Relaxed structures: Ti3Se4

Films of Ti3Se4 with (110) faces were cut to different thicknesses. Each has the bulk's composition, and bare surfaces. The in-plane lattice was held at the bulk's, and all atoms relaxed.

The (110) surface of Ti3Se4 (C2/m), 6.7 Å film, relaxed in r2SCAN:
14
Lattice="6.4916 -0.0288 0 -3.1974 6.2181 0 0 0 18.7699" pbc="T T F"
Se -2.228 5.282 6.282
Se 1.663 2.726 6.754
Ti -0.182 4.292 7.287
Ti 0.179 0.951 7.78
Se 1.182 6.062 8.168
Ti 3.051 4.358 8.512
Se -1.253 2.895 8.976
Se 1.24 0.056 9.794
Ti 0.23 4.781 10.258
Se 2.099 3.078 10.602
Ti -0.193 1.999 10.99
Ti 3.463 4.848 11.483
Se 4.815 0.195 12.016
Se -0.983 3.887 12.488

The (110) surface of Ti3Se4 (C2/m), 6.7 Å film, relaxed in PBEsol:
14
Lattice="6.3861 0 0 -3.1181 6.1614 0 0 0 18.7699" pbc="T T F"
Se -2.149 5.254 6.318
Se 1.747 2.673 6.848
Ti -0.124 4.226 7.312
Ti 0.159 0.976 7.783
Se 1.158 6.045 8.208
Ti 3.003 4.338 8.504
Se -1.222 2.871 8.997
Se 1.222 0.059 9.773
Ti 0.265 4.754 10.266
Se 2.11 3.047 10.562
Ti -0.159 1.954 10.987
Ti 3.393 4.866 11.458
Se 4.639 0.258 11.922
Se -0.969 3.838 12.452

The (110) surface of Ti3Se4 (C2/m), 10.0 Å film, relaxed in r2SCAN:
21
Lattice="6.4916 -0.0288 0 -3.1974 6.2181 0 0 0 22.0989" pbc="T T F"
Se -2.199 5.321 6.278
Se 1.698 2.629 6.741
Ti -0.16 4.217 7.221
Ti 0.133 0.937 7.846
Se 1.162 6.076 7.951
Ti 3 4.306 8.296
Se -1.258 2.876 8.95
Se -2.107 6.145 9.857
Ti 0.235 4.812 9.994
Se 2.167 3.326 10.562
Ti -0.009 1.967 11.049
Se 4.307 0.58 11.537
Ti 3.042 5.311 12.105
Se -1.108 4.007 12.242
Se 1.24 1.058 13.149
Ti 0.276 5.818 13.803
Se 2.115 4.048 14.148
Ti -0.151 2.997 14.253
Ti 3.437 5.906 14.878
Se 4.776 1.276 15.358
Se -1.016 4.832 15.821

The (110) surface of Ti3Se4 (C2/m), 10.0 Å film, relaxed in PBEsol:
21
Lattice="6.3861 0 0 -3.1181 6.1614 0 0 0 22.0989" pbc="T T F"
Se -2.172 5.332 6.358
Se 1.719 2.685 6.815
Ti -0.138 4.254 7.293
Ti 0.159 1.024 7.89
Se 1.153 6.101 8.1
Ti 2.957 4.337 8.438
Se -1.218 2.918 9.007
Se -2.011 6.11 9.867
Ti 0.298 4.809 10.144
Se 2.173 3.225 10.6
Ti 0 1.954 11.049
Se 4.213 0.682 11.499
Ti 2.97 5.26 11.955
Se -1.107 3.958 12.232
Se 1.218 0.989 13.092
Ti 0.312 5.731 13.661
Se 2.115 3.967 13.999
Ti -0.159 2.883 14.209
Ti 3.406 5.814 14.806
Se 4.667 1.222 15.284
Se -0.946 4.737 15.741

The (110) surface of Ti3Se4 (C2/m), 13.3 Å film, relaxed in r2SCAN:
28
Lattice="6.4916 -0.0288 0 -3.1974 6.2181 0 0 0 25.428" pbc="T T F"
Se -2.207 5.272 6.213
Se 1.715 2.609 6.715
Ti -0.161 4.183 7.16
Ti 0.126 0.907 7.751
Se 1.143 6.035 7.941
Ti 3.024 4.303 8.295
Se -1.234 2.868 8.907
Se -2.097 6.151 9.793
Ti 0.237 4.79 10.033
Se 2.169 3.26 10.532
Ti -0.027 1.933 11.02
Se 4.269 0.632 11.386
Ti 2.984 5.295 11.888
Se -1.098 3.975 12.247
Se 1.076 0.943 13.181
Ti 0.288 5.812 13.54
Se 2.201 4.257 14.042
Ti 0.005 2.984 14.408
Se 4.301 1.629 14.896
Ti 6.232 0.098 15.395
Se -1.123 4.985 15.635
Se 1.212 2.05 16.521
Ti 3.445 0.585 17.133
Se 2.129 5.072 17.487
Ti -0.148 4.011 17.677
Ti 0.139 0.735 18.268
Se 4.754 2.279 18.713
Se -1.013 5.863 19.215

The (110) surface of Ti3Se4 (C2/m), 13.3 Å film, relaxed in PBEsol:
28
Lattice="6.3861 0 0 -3.1181 6.1614 0 0 0 25.428" pbc="T T F"
Se -2.148 5.306 6.349
Se 1.764 2.649 6.841
Ti -0.108 4.215 7.273
Ti 0.152 1.009 7.849
Se 1.148 6.079 8.106
Ti 2.979 4.335 8.429
Se -1.195 2.922 9.006
Se -2.022 6.137 9.861
Ti 0.287 4.815 10.175
Se 2.179 3.224 10.602
Ti 0.001 1.968 11.075
Se 4.206 0.727 11.416
Ti 2.934 5.269 11.91
Se -1.103 3.963 12.267
Se 1.103 0.92 13.161
Ti 0.334 5.776 13.518
Se 2.18 4.157 14.012
Ti -0.001 2.916 14.353
Se 4.207 1.66 14.826
Ti 6.099 0.069 15.253
Se -1.097 4.908 15.567
Se 1.195 1.962 16.422
Ti 3.407 0.549 16.999
Se 2.12 4.966 17.322
Ti -0.152 3.875 17.579
Ti 0.108 0.669 18.155
Se 4.623 2.235 18.587
Se -0.971 5.739 19.079

The (110) surface of Ti3Se4 (C2/m), 16.6 Å film, relaxed in r2SCAN:
35
Lattice="6.4916 -0.0288 0 -3.1974 6.2181 0 0 0 28.757" pbc="T T F"
Se -2.223 5.237 6.169
Se 1.696 2.578 6.669
Ti -0.18 4.152 7.121
Ti 0.112 0.872 7.707
Se 1.137 6.003 7.878
Ti 3.003 4.267 8.255
Se -1.255 2.83 8.868
Se -2.097 6.115 9.74
Ti 0.237 4.75 9.963
Se 2.166 3.23 10.493
Ti -0.032 1.906 10.947
Se 4.273 0.574 11.354
Ti 3.011 5.265 11.849
Se -1.08 3.956 12.206
Se 1.073 0.933 13.129
Ti 0.288 5.8 13.566
Se 2.192 4.198 13.998
Ti -0.013 2.951 14.379
Se 4.273 1.675 14.759
Ti 6.177 0.073 15.191
Se -1.1 4.968 15.628
Se 1.054 1.945 16.551
Ti 3.455 0.607 16.908
Se 2.192 5.298 17.403
Ti 0.005 3.995 17.81
Se 4.299 2.642 18.264
Ti -0.263 1.151 18.794
Se -1.127 6.005 19.017
Se 1.228 3.072 19.889
Ti 3.462 1.606 20.502
Se 2.131 6.087 20.879
Ti -0.138 5.029 21.05
Ti 0.154 1.749 21.636
Se 4.769 3.294 22.088
Se 2.197 0.664 22.588

The (110) surface of Ti3Se4 (C2/m), 16.6 Å film, relaxed in PBEsol:
35
Lattice="6.3861 0 0 -3.1181 6.1614 0 0 0 28.757" pbc="T T F"
Se -2.156 5.3 6.345
Se 1.753 2.656 6.833
Ti -0.118 4.22 7.273
Ti 0.153 1.009 7.846
Se 1.148 6.078 8.112
Ti 2.971 4.333 8.442
Se -1.197 2.923 9.005
Se -2.01 6.131 9.852
Ti 0.302 4.811 10.186
Se 2.184 3.209 10.609
Ti 0.003 1.961 11.043
Se 4.213 0.717 11.421
Ti 2.949 5.258 11.888
Se -1.09 3.962 12.268
Se 1.084 0.928 13.162
Ti 0.317 5.775 13.533
Se 2.182 4.158 14.013
Ti 0 2.93 14.379
Se 4.204 1.703 14.744
Ti 6.069 0.086 15.224
Se -1.084 4.933 15.595
Se 1.09 1.899 16.489
Ti 3.437 0.603 16.869
Se 2.173 5.143 17.336
Ti -0.003 3.899 17.714
Se 4.202 2.652 18.148
Ti -0.302 1.049 18.571
Se -1.108 5.891 18.905
Se 1.197 2.938 19.752
Ti 3.415 1.528 20.315
Se 2.12 5.944 20.645
Ti -0.153 4.852 20.911
Ti 0.118 1.641 21.484
Se 4.633 3.204 21.924
Se 2.156 0.56 22.412
